Crystal record: Li4AuCl3 (Pm-3m)

This crystal was derived from K4AuCl3 (Pm-3m) by replacing K by Li.

VASP relaxed the cell in HSE06, with PBE PAW potentials (Li_sv, Cl, Au), a 520 eV cutoff, Gaussian smearing of 0.02 eV, 25% exact exchange screened at 0.2 1/Å, and energies, forces and stresses corrected to twice the k-points along each axis by r2SCAN's change. That geometry also served for the hybrid PBEsol0 (VASP). A copy was also relaxed with r2SCAN (VASP) and the machine-learned potential PET-MAD-S 1.6.

Computing times, on virtual CPUs of a shared Intel Xeon server
Method | k-points | One run
HSE06 (VASP) | 3×3×3 | 4.3 min on 1 CPU
r2SCAN (VASP) | 5×5×5 | 59 s on 1 CPU
PBEsol0 (VASP) | 3×3×3 | 2.1 min on 1 CPU
PET-MAD-S 1.6 | n/a | under 1 s on 1 CPU
One run is the wall time to compute the 8-atom cell from scratch, at fixed geometry with those k-points, plus any analysis of its bands, orbitals and charges, which differs between methods. Semilocal runs correct the energies, forces and stresses of HSE06 (VASP) for a coarse k-mesh, and a single run's time leaves them out.

The PBEsol0 k-mesh misses a band edge, which was reached by a step of 0.87 eV along the r2SCAN bands. PBEsol0 is a global hybrid on PBEsol. The HSE06 k-mesh is coarse, which can put its gap about 0.05 eV off.

The crystal is cubic (Pm-3m). Its primitive cell in fractional coordinates:
a, b, c = 5.226, 5.226, 5.226 Å; α, β, γ = 90°, 90°, 90°
Cl 0.5 0 0
Cl 0 0.5 0
Cl 0 0 0.5
Li 0 0 0
Li 0 0.5 0.5
Li 0.5 0 0.5
Li 0.5 0.5 0
Au 0.5 0.5 0.5

Band gap (eV): HSE06 gives 4.21, r2SCAN gives 4.01, PBEsol0 gives 4.86
Formation energy (eV/atom): HSE06 gives −1.423, r2SCAN gives −1.561, PET-MAD-S 1.6 gives −1.542
Volume per atom (Å³): HSE06 gives 17.84, r2SCAN gives 17.50, PET-MAD-S 1.6 gives 17.80
Bulk modulus (GPa): PET-MAD-S 1.6 gives 32
Harmonic-mean hole mass (m_e): r2SCAN gives 0.88
Shear modulus (GPa): PET-MAD-S 1.6 gives 20

At 0 K, PBEsol in the program VASP finds a vibration that is very soft or unstable, though PBEsol in the program Quantum ESPRESSO finds no imaginary vibration at the zone centre.